Relaxed structures: Nb4Ni3PtSi8

In Nb4Ni3PtSi8, every Ni atom was replaced by Co, Ru or Pd. Each began in the structure of Nb4Ni3PtSi8, and the atoms and the lattice relaxed within its symmetry.

Nb4Co3PtSi8 (I-42m), relaxed in PBEsol (GPAW):
{"group": "I-42m", "cell": {"a": 5.097, "c": 17.11}, "sites": [["Co", "2b", 0, 0, 0.5], ["Co", "4c", 0, 0.5, 0], ["Nb", "8i", 0.2487, 0.2487, 0.8655], ["Pt", "2a", 0, 0, 0], ["Si", "4d", 0, 0.5, 0.25], ["Si", "4e", 0, 0, 0.25], ["Si", "8i", 0.239, 0.239, 0.5854]]}

Nb4Ru3PtSi8 (I-42m), relaxed in PBEsol (GPAW):
{"group": "I-42m", "cell": {"a": 5.29, "c": 16.854}, "sites": [["Nb", "8i", 0.2481, 0.2481, 0.367], ["Pt", "2a", 0, 0, 0], ["Ru", "2b", 0, 0, 0.5], ["Ru", "4c", 0, 0.5, 0], ["Si", "4d", 0, 0.5, 0.25], ["Si", "4e", 0, 0, 0.2492], ["Si", "8i", 0.248, 0.248, 0.5928]]}

Nb4Pd3PtSi8 (I-42m), relaxed in PBEsol (GPAW):
{"group": "I-42m", "cell": {"a": 5.188, "c": 17.708}, "sites": [["Nb", "8i", 0.2496, 0.2496, 0.8598], ["Pd", "2b", 0, 0, 0.5], ["Pd", "4c", 0, 0.5, 0], ["Pt", "2a", 0, 0, 0], ["Si", "4d", 0, 0.5, 0.25], ["Si", "4e", 0, 0, 0.2499], ["Si", "8i", 0.2496, 0.2496, 0.5952]]}

Nb4Ru3PtSi8 (I-42m), held on the lattice of Nb4Ni3PtSi8, relaxed in r2SCAN (VASP):
{"group": "I-42m", "cell": {"a": 5.062, "c": 17.606}, "sites": [["Nb", "8i", 0.2497, 0.2497, 0.862], ["Pt", "2a", 0, 0, 0], ["Ru", "2b", 0, 0, 0.5], ["Ru", "4c", 0, 0.5, 0], ["Si", "4d", 0, 0.5, 0.25], ["Si", "4e", 0, 0, 0.2502], ["Si", "8i", 0.2493, 0.2493, 0.5932]]}

Nb4Ru3PtSi8 (I-42m), held on the lattice of Nb4Ni3PtSi8, relaxed in PBEsol (GPAW):
{"group": "I-42m", "cell": {"a": 5.057, "c": 17.44}, "sites": [["Nb", "8i", 0.2496, 0.2496, 0.8631], ["Pt", "2a", 0, 0, 0], ["Ru", "2b", 0, 0, 0.5], ["Ru", "4c", 0, 0.5, 0], ["Si", "4d", 0, 0.5, 0.25], ["Si", "4e", 0, 0, 0.2502], ["Si", "8i", 0.2491, 0.2491, 0.595]]}
